Relaxed structures: La2CoO4

In La2CoO4, one O atom in 16 (6-fold site) was replaced by N, P or S. All runs used one cell of 28 atoms, in which the atoms and the lattice relaxed.

La2CoO4 (Cmce), spin-polarized, relaxed in r2SCAN:
{"group": "Cmce", "cell": {"a": 5.4, "b": 12.746, "c": 5.552}, "sites": [["Co", "4a", 0, 0, 0], ["La", "8f", 0, 0.1381, 0.5126], ["O", "8e", 0.25, 0.0141, 0.25], ["O", "8f", 0, 0.1811, 0.9462]]}

La2CoO4 (started in Cmce), spin-polarized, relaxed in HSE06:
{"group": "P2_1/c", "cell": {"a": 6.795, "b": 5.726, "c": 5.456, "beta": 113.67}, "sites": [["Co", "2a", 0, 0, 0], ["La", "4e", 0.2752, 0.5179, 0.1375], ["O", "4e", 0.0388, 0.2499, 0.7692], ["O", "4e", 0.3629, 0.5725, 0.6816]]}

N substituting for O (6-fold site) in La2CoO4 (Cmce), 1 in 16, spin-polarized, relaxed in r2SCAN:
28
Lattice="2.6904 -6.4156 0.0237 5.415 -0.0059 5.4931 -5.3421 -0.004 5.4217" pbc="T T T"
O 1.388 -6.26 1.365
O 2.708 -2.279 2.558
Co 0.021 -6.416 2.733
La -0.002 -1.784 2.665
La 2.696 -4.645 2.788
Co 2.622 -0.015 2.831
O 0.028 -4.138 2.946
O 4.115 -0.152 4.119
O -1.303 -0.148 4.099
N 1.346 -0.07 4.126
O -2.676 -4.078 5.212
O 2.639 -4.101 5.275
Co -2.639 -6.418 5.437
La 0.053 -4.649 5.426
Co 0.083 -0.015 5.411
La 5.453 -4.662 5.455
La -2.647 -1.758 5.502
La 2.753 -1.78 5.526
O 0.01 -2.316 5.695
O 5.382 -2.347 5.726
O -1.295 -6.266 6.766
O 1.408 -6.338 6.831
O 4.064 -6.278 6.844
O 2.77 -2.291 7.986
La 0.055 -1.776 8.131
La 2.727 -4.657 8.26
O 0.116 -4.14 8.367
O 1.396 -0.177 9.567

N substituting for O (6-fold site) in La2CoO4 (Cmce), 1 in 16, spin-polarized, relaxed in PBEsol:
28
Lattice="2.6558 -6.3544 0.0126 5.3378 0.0001 5.382 -5.2844 0.0005 5.3304" pbc="T T T"
O 1.336 -6.203 1.347
O 2.668 -2.256 2.551
La -0.013 -1.745 2.641
Co 0.012 -6.34 2.68
La 2.657 -4.601 2.71
O 0.011 -4.097 2.832
Co 2.609 -0.002 2.751
O 4.038 -0.153 4.031
O -1.342 -0.14 4.016
N 1.348 -0.037 4.023
O -2.635 -4.102 5.193
O 2.624 -4.092 5.247
Co -2.628 -6.336 5.341
La 0.047 -4.611 5.318
Co 0.088 -0.006 5.295
La 5.349 -4.606 5.364
La -2.632 -1.745 5.385
La 2.699 -1.748 5.411
O 0.026 -2.255 5.491
O 5.315 -2.262 5.541
O -1.285 -6.202 6.65
O 1.362 -6.309 6.701
O 4.008 -6.209 6.752
O 2.718 -2.262 7.893
La 0.052 -1.748 7.989
La 2.681 -4.616 8.085
O 0.101 -4.098 8.151
O 1.375 -0.174 9.381

N substituting for O (6-fold site) in La2CoO4 (Cmce), 1 in 16, spin-polarized, relaxed in HSE06:
28
Lattice="2.6952 -6.351 0.0204 5.3863 -0.0189 5.5427 -5.3797 -0.0125 5.5356" pbc="T T T"
O 1.381 -6.187 1.385
O 2.701 -2.28 2.5
La 0.009 -1.766 2.697
Co 2.656 -0.018 2.811
La 2.691 -4.62 2.856
O 0.004 -4.104 3.082
O -1.317 -0.198 4.189
O 4.093 -0.185 4.159
N 1.307 -0.143 4.205
O 2.589 -4.063 5.249
O -2.694 -4.03 5.22
La 0.008 -4.601 5.488
La 5.426 -4.648 5.465
Co -5.369 -0.013 5.529
Co 0.031 -0.025 5.507
La -2.702 -1.752 5.637
La 2.714 -1.769 5.608
O 5.377 -2.355 5.85
O -0.024 -2.307 5.886
O -1.343 -6.188 6.897
O 1.382 -6.234 6.909
O 4.01 -6.185 6.919
O 2.693 -2.274 8.03
La 0.018 -1.779 8.253
Co 2.696 -0.025 8.309
La 2.683 -4.609 8.402
O 0.074 -4.1 8.585
O 1.342 -0.194 9.716

P substituting for O (6-fold site) in La2CoO4 (Cmce), 1 in 16, spin-polarized, relaxed in r2SCAN:
28
Lattice="2.754 -6.4448 0.0286 5.5811 0.0084 5.6043 -5.562 -0.049 5.582" pbc="T T T"
O 1.371 -6.354 1.436
O 3.098 -2.462 2.423
La -0.323 -1.942 2.723
La 2.688 -4.653 2.819
O 0.002 -4.216 3.033
P 1.422 -0.398 4.144
O -1.461 -0.166 4.281
O 2.645 -4.136 5.317
O -2.973 -4.188 5.359
La 0.027 -4.685 5.524
Co -2.771 -6.441 5.618
Co 2.738 -6.346 5.619
La 5.707 -4.679 5.566
La 3.02 -1.927 5.747
La -2.742 -1.819 5.748
O -0.291 -2.424 5.908
O 5.505 -2.333 5.937
O 1.379 -6.293 7.022
O 4.089 -6.26 7.036
O -1.311 -6.095 6.969
O 2.859 -2.363 8.147
La -0.046 -1.824 8.255
Co 5.505 -6.408 8.438
Co 0.029 -6.202 8.388
La 2.716 -4.738 8.527
O 0.271 -4.092 8.733
O -1.336 -0.162 9.716
O 1.393 -0.177 9.797

P substituting for O (6-fold site) in La2CoO4 (Cmce), 1 in 16, spin-polarized, relaxed in PBEsol (doubtful):
28
Lattice="2.7148 -6.4935 0.033 5.5321 0.0165 5.3243 -5.5308 -0.0748 5.3207" pbc="T T T"
O 1.351 -6.49 1.404
O 3.148 -2.454 2.459
La 2.673 -4.665 2.596
Co -0.082 -6.396 2.705
O 0.003 -4.28 2.727
La -0.426 -1.981 2.723
P 1.363 -0.313 3.896
O -1.54 -0.156 4.091
O 2.62 -4.185 5.221
Co 2.677 -6.258 5.309
La 0.032 -4.744 5.291
O -3.061 -4.261 5.287
Co -2.791 -6.455 5.372
La 5.61 -4.696 5.371
O -0.429 -2.496 5.406
La 3.023 -1.899 5.394
La -2.797 -1.824 5.501
O 5.429 -2.353 5.556
O -1.295 -6.166 6.595
O 4.082 -6.495 6.676
O 1.397 -6.45 6.718
La 0.003 -1.855 7.849
O 2.794 -2.43 7.874
Co 0.049 -6.251 8.04
La 2.688 -4.809 8.078
O 0.277 -4.199 8.146
O -1.289 -0.214 9.297
O 1.352 -0.105 9.293

P substituting for O (6-fold site) in La2CoO4 (Cmce), 1 in 16, spin-polarized, relaxed in HSE06:
28
Lattice="2.7728 -6.3163 0.0278 5.6146 0.0075 5.7345 -5.6222 -0.0561 5.7384" pbc="T T T"
O 1.364 -6.175 1.451
O 3.091 -2.443 2.41
La -0.301 -1.896 2.759
La 2.655 -4.592 2.931
O -0.04 -4.137 3.213
P 1.47 -0.384 4.26
O -1.45 -0.208 4.366
O -2.967 -4.103 5.411
O 2.612 -4.086 5.369
La -0.033 -4.595 5.638
La 5.797 -4.599 5.641
Co -2.804 -6.338 5.767
Co 2.703 -6.244 5.81
La 3.037 -1.915 5.926
La -2.752 -1.79 5.914
O -0.325 -2.357 6.139
O 5.502 -2.293 6.144
O 4.062 -6.191 7.241
O 1.32 -6.107 7.196
O -1.353 -5.95 7.173
O 2.934 -2.325 8.266
La -0.118 -1.78 8.462
Co 5.518 -6.326 8.642
Co 0.006 -6.017 8.568
La 2.736 -4.646 8.776
O 0.324 -3.961 9.065
O -1.37 -0.163 9.934
O 1.398 -0.232 10.07

S substituting for O (6-fold site) in La2CoO4 (Cmce), 1 in 16, spin-polarized, relaxed in PBEsol (doubtful):
28
Lattice="2.6958 -6.461 0.0061 5.4315 0.0124 5.4326 -5.4222 -0.0195 5.4233" pbc="T T T"
O 1.347 -6.405 1.369
O 2.927 -2.428 2.411
La -0.226 -1.897 2.619
Co -0.042 -6.335 2.744
La 2.641 -4.667 2.677
O 0.027 -4.21 2.809
S 1.362 -0.274 4.059
O -1.41 -0.074 4.114
O -2.874 -4.197 5.276
O 2.595 -4.129 5.268
Co -2.711 -6.359 5.403
La 0.003 -4.704 5.369
La 5.526 -4.686 5.434
Co 2.654 -6.177 5.467
La -2.673 -1.789 5.524
La 2.906 -1.882 5.576
O -0.278 -2.442 5.657
O 5.342 -2.352 5.676
O -1.305 -6.231 6.734
O 1.353 -6.367 6.793
O 4.015 -6.405 6.83
O 2.84 -2.382 7.98
La -0.043 -1.805 8.02
Co 0.057 -6.173 8.121
La 2.68 -4.743 8.229
O 0.211 -4.123 8.374
O -1.295 -0.157 9.46
O 1.359 -0.135 9.501
